Relaxed structures: MgGa5O8

In MgGa5O8, a fraction x of the Ga atoms was replaced by In. Every composition used one cell of 14 atoms with 5 of these sites, and the atoms and the lattice relaxed.

MgGa5O8 (F-43m), relaxed in r2SCAN (our DFT code):
{"group": "F-43m", "cell": {"a": 8.416}, "sites": [["Ga", "4c", 0.25, 0.25, 0.25], ["Ga", "16e", 0.1265, 0.1265, 0.6265], ["Mg", "4a", 0, 0, 0], ["O", "16e", 0.114, 0.114, 0.386], ["O", "16e", 0.1367, 0.1367, 0.8633]]}

MgGa5O8 (F-43m), relaxed in r2SCAN-L (VASP):
{"group": "F-43m", "cell": {"a": 8.452}, "sites": [["Ga", "4c", 0.25, 0.25, 0.25], ["Ga", "16e", 0.1266, 0.1266, 0.6266], ["Mg", "4a", 0, 0, 0], ["O", "16e", 0.1139, 0.1139, 0.3861], ["O", "16e", 0.1362, 0.1362, 0.8638]]}

MgGa5O8 (F-43m), relaxed in r2SCAN+D4 (our DFT code):
{"group": "F-43m", "cell": {"a": 8.393}, "sites": [["Ga", "4c", 0.25, 0.25, 0.25], ["Ga", "16e", 0.1265, 0.1265, 0.6265], ["Mg", "4a", 0, 0, 0], ["O", "16e", 0.1141, 0.1141, 0.3859], ["O", "16e", 0.1366, 0.1366, 0.8634]]}

MgGa5O8 (F-43m), relaxed in HSE06 (our DFT code):
{"group": "F-43m", "cell": {"a": 8.416}, "sites": [["Ga", "4c", 0.25, 0.25, 0.25], ["Ga", "16e", 0.1265, 0.1265, 0.6265], ["Mg", "4a", 0, 0, 0], ["O", "16e", 0.1141, 0.1141, 0.3859], ["O", "16e", 0.1369, 0.1369, 0.8631]]}

MgGa5O8 (F-43m), relaxed in HISS (our DFT code):
{"group": "F-43m", "cell": {"a": 8.369}, "sites": [["Ga", "4c", 0.25, 0.25, 0.25], ["Ga", "16e", 0.1263, 0.1263, 0.6263], ["Mg", "4a", 0, 0, 0], ["O", "16e", 0.1136, 0.1136, 0.3864], ["O", "16e", 0.1373, 0.1373, 0.8627]]}

MgInGa4O8 (F-43m), relaxed in HSE06 (our DFT code):
{"group": "F-43m", "cell": {"a": 8.544}, "sites": [["Ga", "16e", 0.1264, 0.1264, 0.6264], ["In", "4c", 0.25, 0.25, 0.25], ["Mg", "4a", 0, 0, 0], ["O", "16e", 0.1081, 0.1081, 0.3919], ["O", "16e", 0.1374, 0.1374, 0.8626]]}

MgIn3Ga2O8 (Imm2), relaxed in r2SCAN-L (VASP):
{"group": "Imm2", "cell": {"a": 6.143, "b": 6.411, "c": 8.839}, "sites": [["Ga", "4c", 0.2471, 0.5, 0.1268], ["In", "2b", 0, 0.5, 0.7441], ["In", "4d", 0, 0.2525, 0.3745], ["Mg", "2a", 0, 0, 0.998], ["O", "4c", 0.2358, 0, 0.3988], ["O", "4c", 0.2428, 0.5, 0.3569], ["O", "4d", 0, 0.2067, 0.6205], ["O", "4d", 0, 0.2796, 0.1264]]}

MgIn3Ga2O8 (Imm2), relaxed in r2SCAN+D4 (our DFT code):
{"group": "Imm2", "cell": {"a": 6.096, "b": 6.378, "c": 8.784}, "sites": [["Ga", "4c", 0.2465, 0.5, 0.8729], ["In", "2b", 0, 0.5, 0.2565], ["In", "4d", 0, 0.2521, 0.6251], ["Mg", "2a", 0, 0, 0.0022], ["O", "4c", 0.2364, 0, 0.6012], ["O", "4c", 0.2419, 0.5, 0.6438], ["O", "4d", 0, 0.2065, 0.3793], ["O", "4d", 0, 0.2805, 0.8732]]}

MgIn3Ga2O8 (Imm2), relaxed in HSE06 (our DFT code):
{"group": "Imm2", "cell": {"a": 6.113, "b": 6.385, "c": 8.797}, "sites": [["Ga", "4c", 0.2465, 0.5, 0.1271], ["In", "2b", 0, 0.5, 0.7445], ["In", "4d", 0, 0.2521, 0.3749], ["Mg", "2a", 0, 0, 0.9972], ["O", "4c", 0.2356, 0, 0.3982], ["O", "4c", 0.2407, 0.5, 0.3561], ["O", "4d", 0, 0.2075, 0.6204], ["O", "4d", 0, 0.2814, 0.1275]]}

MgIn3Ga2O8 (Imm2), relaxed in HISS (our DFT code):
{"group": "Imm2", "cell": {"a": 6.062, "b": 6.366, "c": 8.739}, "sites": [["Ga", "4c", 0.2469, 0.5, 0.127], ["In", "2b", 0, 0.5, 0.7435], ["In", "4d", 0, 0.252, 0.3752], ["Mg", "2a", 0, 0, 0.9978], ["O", "4c", 0.2356, 0, 0.3979], ["O", "4c", 0.2397, 0.5, 0.3559], ["O", "4d", 0, 0.206, 0.6203], ["O", "4d", 0, 0.2827, 0.128]]}

MgIn4GaO8 (R3m), relaxed in HSE06 (our DFT code):
{"group": "R3m", "cell": {"a": 6.393, "c": 15.257}, "sites": [["Ga", "3a", 0, 0, 0.373], ["In", "3a", 0, 0, 0.7535], ["In", "9b", 0.0029, 0.5014, 0.8752], ["Mg", "3a", 0, 0, 0.0005], ["O", "3a", 0, 0, 0.1317], ["O", "3a", 0, 0, 0.6158], ["O", "9b", 0.043, 0.5215, 0.1223], ["O", "9b", 0.1824, 0.3647, 0.9611]]}

MgIn5O8 (F-43m), relaxed in r2SCAN-L (VASP):
{"group": "F-43m", "cell": {"a": 9.148}, "sites": [["In", "4c", 0.25, 0.25, 0.25], ["In", "16e", 0.1264, 0.1264, 0.6264], ["Mg", "4a", 0, 0, 0], ["O", "16e", 0.1145, 0.1145, 0.3855], ["O", "16e", 0.131, 0.131, 0.869]]}

MgIn5O8 (F-43m), relaxed in r2SCAN+D4 (our DFT code):
{"group": "F-43m", "cell": {"a": 9.093}, "sites": [["In", "4c", 0.25, 0.25, 0.25], ["In", "16e", 0.1264, 0.1264, 0.6264], ["Mg", "4a", 0, 0, 0], ["O", "16e", 0.1146, 0.1146, 0.3854], ["O", "16e", 0.1315, 0.1315, 0.8685]]}

MgIn5O8 (F-43m), relaxed in HSE06 (our DFT code):
{"group": "F-43m", "cell": {"a": 9.104}, "sites": [["In", "4c", 0.25, 0.25, 0.25], ["In", "16e", 0.1263, 0.1263, 0.6263], ["Mg", "4a", 0, 0, 0], ["O", "16e", 0.1147, 0.1147, 0.3853], ["O", "16e", 0.1321, 0.1321, 0.8679]]}

MgIn5O8 (F-43m), relaxed in HISS (our DFT code):
{"group": "F-43m", "cell": {"a": 9.053}, "sites": [["In", "4c", 0.25, 0.25, 0.25], ["In", "16e", 0.1262, 0.1262, 0.6262], ["Mg", "4a", 0, 0, 0], ["O", "16e", 0.1145, 0.1145, 0.3855], ["O", "16e", 0.1328, 0.1328, 0.8672]]}
